Relaxed structures: TiCoGe

In TiCoGe, a fraction x of the Ge atoms was replaced by Si. Every composition used one cell of 9 atoms with 3 of these sites, and the atoms and the lattice relaxed.

Ti3Co3SiGe2 (P-6), spin-polarized, relaxed in PBE:
{"group": "P-6", "cell": {"a": 6.112, "c": 3.762}, "sites": [["Co", "3j", 0.4161, 0.0927, 0], ["Ge", "1c", "1/3", "2/3", 0], ["Ge", "1f", "2/3", "1/3", 0.5], ["Si", "1a", 0, 0, 0], ["Ti", "3k", 0.0999, 0.7733, 0.5]]}

Ti3Co3Si2Ge (P-6), spin-polarized, relaxed in PBE:
{"group": "P-6", "cell": {"a": 6.093, "c": 3.701}, "sites": [["Co", "3k", 0.0092, 0.2445, 0.5], ["Ge", "1f", "2/3", "1/3", 0.5], ["Si", "1a", 0, 0, 0], ["Si", "1d", "1/3", "2/3", 0.5], ["Ti", "3j", 0.0064, 0.5743, 0]]}

TiCoSi (P-62m), relaxed in PBE:
{"group": "P-62m", "cell": {"a": 6.024, "c": 3.714}, "sites": [["Co", "3f", 0, 0.2427, 0], ["Si", "1b", 0, 0, 0.5], ["Si", "2c", "1/3", "2/3", 0], ["Ti", "3g", 0, 0.5658, 0.5]]}
